Relaxed structures: MnSnN2

In MnSnN2, every Mn atom was replaced by Fe or Zn. Each began in the structure of MnSnN2, and the atoms and the lattice relaxed within its symmetry.

MnSnN2 (P3m1), spin-polarized, unstable to distortion according to a learned potential, relaxed in LDA (SIESTA):
{"group": "P3m1", "cell": {"a": 3.094, "c": 6.456}, "sites": [["Mn", "1a", 0, 0, 0.5182], ["N", "1a", 0, 0, 0.7911], ["N", "1c", "2/3", "1/3", 0.4481], ["Sn", "1c", "2/3", "1/3", 0.9927]]}

FeSnN2 (P3m1), relaxed in LDA (SIESTA):
{"group": "P3m1", "cell": {"a": 3.095, "c": 6.015}, "sites": [["Fe", "1a", 0, 0, 0.5069], ["N", "1a", 0, 0, 0.8053], ["N", "1c", "2/3", "1/3", 0.435], ["Sn", "1c", "2/3", "1/3", 0.0028]]}

ZnSnN2 (P3m1), relaxed in rev-vdW-DF2 (VASP):
{"group": "P3m1", "cell": {"a": 3.406, "c": 5.512}, "sites": [["N", "1a", 0, 0, 0.8663], ["N", "1c", "2/3", "1/3", 0.3842], ["Sn", "1c", "2/3", "1/3", 0.015], ["Zn", "1a", 0, 0, 0.4845]]}

ZnSnN2 (P3m1), relaxed in LDA (SIESTA):
{"group": "P3m1", "cell": {"a": 3.369, "c": 5.417}, "sites": [["N", "1a", 0, 0, 0.8632], ["N", "1c", "2/3", "1/3", 0.388], ["Sn", "1c", "2/3", "1/3", 0.015], ["Zn", "1a", 0, 0, 0.4838]]}

ZnSnN2 (P3m1), held on the lattice of MnSnN2, relaxed in rev-vdW-DF2 (VASP):
{"group": "P3m1", "cell": {"a": 3.147, "c": 6.864}, "sites": [["N", "1a", 0, 0, 0.9098], ["N", "1c", "2/3", "1/3", 0.3523], ["Sn", "1c", "2/3", "1/3", 0.0464], ["Zn", "1a", 0, 0, 0.4415]]}

ZnSnN2 (P3m1), held on the lattice of MnSnN2, relaxed in LDA (SIESTA):
{"group": "P3m1", "cell": {"a": 3.094, "c": 6.456}, "sites": [["N", "1a", 0, 0, 0.8792], ["N", "1c", "2/3", "1/3", 0.3599], ["Sn", "1c", "2/3", "1/3", 0.0389], ["Zn", "1a", 0, 0, 0.472]]}
